Relaxed structures: CaCoF5

One point defect at a time was put into CaCoF5: F vacancy (site 3 of 3); Co interstitial. The perfect cell has 28 atoms. Its lattice was held, and the atoms relaxed.

CaCoF5 (C2/c), spin-polarized, not the ground state, relaxed in r2SCAN:
{"group": "C2/c", "cell": {"a": 8.965, "b": 6.479, "c": 7.567, "beta": 115.02}, "sites": [["Ca", "4e", 0, 0.4538, 0.75], ["Co", "4a", 0, 0, 0], ["F", "4e", 0, 0.0875, 0.75], ["F", "8f", 0.0124, 0.2983, 0.4693], ["F", "8f", 0.2237, 0.02, 0.116]]}

CaCoF5 (C2/c), spin-polarized, not the ground state, relaxed in PBEsol:
{"group": "C2/c", "cell": {"a": 8.961, "b": 6.478, "c": 7.563, "beta": 114.93}, "sites": [["Ca", "4e", 0, 0.4546, 0.25], ["Co", "4a", 0, 0, 0], ["F", "4e", 0, 0.0909, 0.25], ["F", "8f", 0.0112, 0.2998, 0.9691], ["F", "8f", 0.2239, 0.0181, 0.6155]]}

CaCoF5 (C2/c), spin-polarized, not the ground state, relaxed in r2SCAN+rVV10:
{"group": "C2/c", "cell": {"a": 8.937, "b": 6.454, "c": 7.535, "beta": 115.05}, "sites": [["Ca", "4e", 0, 0.4533, 0.75], ["Co", "4a", 0, 0, 0], ["F", "4e", 0, 0.0877, 0.75], ["F", "8f", 0.0147, 0.2986, 0.47], ["F", "8f", 0.2241, 0.0228, 0.1172]]}

A neutral F vacancy (site 3 of 3) in CaCoF5 (C2/c), 28-atom cell, spin-polarized, not the ground state, relaxed in r2SCAN:
27
Lattice="0 -6.4788 0 -1.2629 3.2394 -6.8604 8.9653 0 0.0251" pbc="T T T"
Co 3.316 0.015 -6.826
F 7.502 1.291 -6.676
F 3.095 -1.928 -6.642
F 0.286 -3.304 -6
F 4.836 -0.047 -5.817
Ca 2.32 -3.537 -5.203
F 6.763 -2.671 -5.165
F 2.274 0.58 -5.214
Ca 6.928 -0.288 -5.124
F -0.062 -0.217 -4.177
F 4.156 -3.569 -4.033
F 1.82 -1.933 -3.634
F 6.425 1.371 -3.592
Co 5.868 -3.253 -3.51
Co 1.603 0.014 -3.443
F 1.253 -4.535 -3.227
F 6.084 -1.377 -3.109
F 3.274 0.186 -2.711
Ca 0.999 -2.919 -1.657
F 0.876 -0.57 -1.692
Ca 5.294 0.332 -1.724
F 5.58 -3.753 -1.605
F 3.006 -3.196 -0.938
F 7.318 0.106 -0.863
F 0.162 -4.514 -0.26
F 4.695 -1.287 -0.219
Co 8.919 0.013 -0.003

A neutral F vacancy (site 3 of 3) in CaCoF5 (C2/c), 28-atom cell, spin-polarized, not the ground state, relaxed in PBEsol:
27
Lattice="0 -6.4779 0 -1.2681 3.239 -6.8628 8.9613 0 0.0326" pbc="T T T"
Co 3.309 0.017 -6.815
F 7.502 1.277 -6.673
F 3.086 -1.936 -6.639
F 0.265 -3.293 -5.982
F 4.862 -0.054 -5.845
Ca 2.284 -3.534 -5.204
F 6.735 -2.664 -5.152
F 2.286 0.599 -5.203
Ca 6.94 -0.294 -5.137
F -0.073 -0.202 -4.171
F 4.17 -3.506 -4.085
F 1.812 -1.944 -3.628
F 6.402 1.385 -3.602
Co 5.846 -3.257 -3.507
Co 1.604 0.013 -3.434
F 1.267 -4.522 -3.222
F 6.099 -1.415 -3.079
F 3.293 0.182 -2.709
Ca 1.011 -2.923 -1.651
F 0.885 -0.59 -1.682
Ca 5.28 0.32 -1.693
F 5.556 -3.765 -1.627
F 2.996 -3.195 -0.924
F 7.306 0.098 -0.869
F 0.149 -4.51 -0.263
F 4.682 -1.277 -0.202
Co 8.908 0.005 0

A neutral F vacancy (site 3 of 3) in CaCoF5 (C2/c), 28-atom cell, spin-polarized, not the ground state, relaxed in r2SCAN+rVV10:
27
Lattice="0 -6.4538 0 -1.2589 3.2269 -6.8303 8.9368 0 0.025" pbc="T T T"
Co 3.306 0.018 -6.8
F 7.479 1.288 -6.651
F 3.103 -1.924 -6.604
F 0.227 -3.262 -5.855
F 4.802 -0.012 -5.754
Ca 2.303 -3.529 -5.184
F 6.623 -2.645 -5.206
F 2.201 0.569 -5.225
Ca 6.908 -0.282 -5.102
F -0.088 -0.269 -4.074
F 4.113 -3.62 -3.971
F 1.844 -1.928 -3.616
F 6.431 1.385 -3.586
Co 5.828 -3.237 -3.508
Co 1.606 0.012 -3.424
F 1.236 -4.523 -3.215
F 6.056 -1.375 -3.102
F 3.301 0.205 -2.761
Ca 0.999 -2.902 -1.657
Ca 5.289 0.344 -1.725
F 5.6 -3.729 -1.587
F 0.989 -0.557 -1.626
F 3.016 -3.213 -0.977
F 7.348 0.088 -0.964
F 0.174 -4.487 -0.253
F 4.67 -1.274 -0.229
Co 8.891 -6.434 -0.002

A neutral Co interstitial in CaCoF5 (C2/c), 28-atom cell, spin-polarized, not the ground state, relaxed in r2SCAN:
29
Lattice="0 -6.4788 0 -1.2629 3.2394 -6.8604 8.9653 0 0.0251" pbc="T T T"
Co 3.244 -0.035 -6.743
F 3.102 -1.975 -6.577
F 7.614 1.283 -6.536
F 4.91 0.06 -5.94
F 0.287 -3.177 -5.842
F 6.624 -2.653 -5.288
Ca 2.317 -3.587 -5.177
F 2.287 0.601 -5.171
Ca 6.925 -0.338 -5.121
F -0.07 -0.345 -4.129
F 4.237 -3.337 -3.972
F 6.345 1.263 -3.62
Co 6.177 -3.297 -3.52
F 2.055 -1.982 -3.492
Co 1.574 0.028 -3.379
F 1.418 -4.535 -3.177
F 5.648 -1.32 -3.171
F 7.83 -2.927 -2.791
F 3.428 -0.016 -2.674
Co 3.851 -2.012 -2.447
F 5.365 -3.701 -1.676
Ca 0.7 -2.942 -1.676
Ca 5.434 0.489 -1.653
F 1.04 -0.607 -1.584
F 2.885 -3.136 -1.08
F 7.418 -0.088 -0.99
F 4.491 -1.295 -0.482
F 0.102 -4.552 -0.265
Co 0.003 -0.018 0

A neutral Co interstitial in CaCoF5 (C2/c), 28-atom cell, spin-polarized, not the ground state, relaxed in PBEsol:
29
Lattice="0 -6.4779 0 -1.2681 3.239 -6.8628 8.9613 0 0.0326" pbc="T T T"
Co 7.691 3.238 -6.829
Co 3.237 -0.032 -6.737
F 3.042 -1.968 -6.601
F 7.544 1.287 -6.568
F 4.899 -0.002 -5.952
F 0.296 -3.241 -5.851
F 6.645 -2.615 -5.254
Ca 2.304 -3.582 -5.172
F 2.308 0.614 -5.157
Ca 6.931 -0.312 -5.131
F -0.054 -0.35 -4.16
F 4.234 -3.297 -4.004
F 6.287 1.274 -3.64
Co 6.167 -3.277 -3.512
F 2.072 -2.007 -3.47
Co 1.574 0.019 -3.378
F 1.445 -4.549 -3.156
F 5.668 -1.311 -3.135
F 7.827 -2.998 -2.773
F 3.432 -0.08 -2.665
Co 3.885 -2.045 -2.433
F 5.315 -3.697 -1.693
Ca 0.699 -2.939 -1.669
Ca 5.414 0.498 -1.651
F 1.003 -0.616 -1.606
F 2.875 -3.1 -1.067
F 7.386 0.007 -0.965
F 4.521 -1.299 -0.475
F 0.16 -4.527 -0.228

A neutral Co interstitial in CaCoF5 (C2/c), 28-atom cell, spin-polarized, not the ground state, relaxed in r2SCAN+rVV10:
29
Lattice="0 -6.4538 0 -1.2589 3.2269 -6.8303 8.9368 0 0.025" pbc="T T T"
Co 3.246 -0.029 -6.713
F 3.157 -1.968 -6.515
F 7.685 1.266 -6.458
F 4.889 0.16 -5.876
F 0.279 -3.05 -5.816
F 6.548 -2.661 -5.287
Ca 2.294 -3.571 -5.159
F 2.237 0.596 -5.171
Ca 6.895 -0.354 -5.097
F -0.087 -0.351 -4.08
F 4.209 -3.365 -3.914
F 6.36 1.251 -3.586
Co 6.158 -3.291 -3.5
F 2.044 -1.966 -3.486
Co 1.565 0.035 -3.365
F 1.393 -4.508 -3.172
F 5.617 -1.32 -3.171
F 7.828 -2.878 -2.839
F 3.427 0.009 -2.683
Co 3.824 -1.992 -2.441
Ca 0.694 -2.925 -1.668
F 5.424 -3.691 -1.634
F 1.076 -0.602 -1.559
Ca 5.441 0.479 -1.638
F 2.892 -3.176 -1.101
F 7.395 -0.227 -0.995
F 4.432 -1.281 -0.495
F -0.016 -4.542 -0.322
Co 8.933 -0.028 0.025
